Relaxed structures: MgTiO3

Films of MgTiO3 with (11-20) faces were cut to different thicknesses. Each has the bulk's composition, and bare surfaces. The in-plane lattice was held at the bulk's, and all atoms relaxed.

The (11-20) surface of MgTiO3 (R-3), 5.1 Å film, relaxed in PBEsol (Quantum ESPRESSO):
20
Lattice="7.443 -0.0019 0 -0.5826 5.4344 0 0 0 17.4986" pbc="T T F"
O 0.885 3.145 6.652
O 6.64 0.425 6.807
O 3.842 4.419 6.81
Mg 6.515 3.953 7.155
Ti 2.117 4.233 7.472
Ti 4.989 0.588 7.588
Mg 0.784 1.359 7.67
O 2.921 0.764 7.797
O 5.559 2.503 8.153
O 0.356 4.812 8.505
O 2.492 3.338 8.993
O 5.314 0.211 9.346
O 0.509 1.953 9.701
Mg 2.646 1.357 9.829
Ti 5.884 2.127 9.911
Ti 0.731 3.918 10.026
Mg 3.776 4.196 10.344
O 4.234 2.289 10.691
O 6.448 3.73 10.688
O 1.963 5.006 10.846

The (11-20) surface of MgTiO3 (R-3), 7.6 Å film, relaxed in PBEsol (Quantum ESPRESSO):
30
Lattice="7.443 -0.0019 0 -0.5826 5.4344 0 0 0 20.0238" pbc="T T F"
O 1.37 3.08 6.559
O 6.548 0.686 6.733
O 3.97 4.481 6.888
Mg 0.884 1.346 7.372
Ti 4.932 0.878 7.546
Ti 2.254 4.235 7.518
Mg 5.945 4.193 7.525
O 2.902 0.815 7.798
O 5.293 2.517 8.399
O 0.29 4.655 8.383
O 5.531 0.04 9.136
O 2.573 3.531 9.222
O 0.472 1.922 9.324
Mg 2.532 1.551 9.791
Ti 0.655 3.831 9.968
Ti 6.205 1.601 10.056
Mg 4.329 3.882 10.233
O 6.389 3.51 10.7
O 4.288 1.902 10.802
O 1.329 5.392 10.888
O 6.57 0.777 11.641
O 1.567 2.915 11.625
O 3.959 4.618 12.226
Mg 0.916 1.239 12.499
Ti 4.606 1.197 12.506
Ti 1.929 4.555 12.478
Mg 5.976 4.086 12.652
O 2.891 0.951 13.136
O 0.313 4.747 13.291
O 5.491 2.352 13.465

The (11-20) surface of MgTiO3 (R-3), 10.1 Å film, relaxed in PBEsol (Quantum ESPRESSO):
40
Lattice="7.443 -0.0019 0 -0.5826 5.4344 0 0 0 22.549" pbc="T T F"
O 1.372 3.109 6.528
O 6.535 0.747 6.736
O 3.98 4.509 6.923
Mg 0.897 1.381 7.371
Mg 5.973 4.228 7.493
Ti 2.239 4.257 7.51
Ti 4.929 0.905 7.58
O 2.907 0.835 7.811
O 5.281 2.576 8.444
O 0.301 4.676 8.369
O 5.573 0.084 9.141
O 2.54 3.514 9.202
O 0.462 1.91 9.307
Mg 2.456 1.529 9.886
Mg 4.37 3.8 10.02
Ti 0.685 3.912 9.992
Ti 6.259 1.643 10.069
O 6.396 3.528 10.7
O 4.278 1.859 10.841
O 1.264 5.35 10.977
O 1.583 2.8 11.572
O 6.595 0.856 11.708
O 3.895 4.621 11.849
Ti 4.614 1.072 12.48
Mg 5.921 4.349 12.529
Ti 2.162 4.239 12.557
Mg 0.974 1.188 12.663
O 2.969 0.807 13.242
O 0.308 4.636 13.347
O 5.3 2.631 13.408
O 5.593 0.138 14.105
O 2.547 3.474 14.18
O 0.523 1.881 14.738
Ti 5.944 1.81 14.969
Ti 0.608 3.894 15.039
Mg 4.317 3.92 15.056
Mg 2.533 1.335 15.178
O 6.311 3.64 15.626
O 4.338 1.967 15.813
O 1.476 5.041 16.021
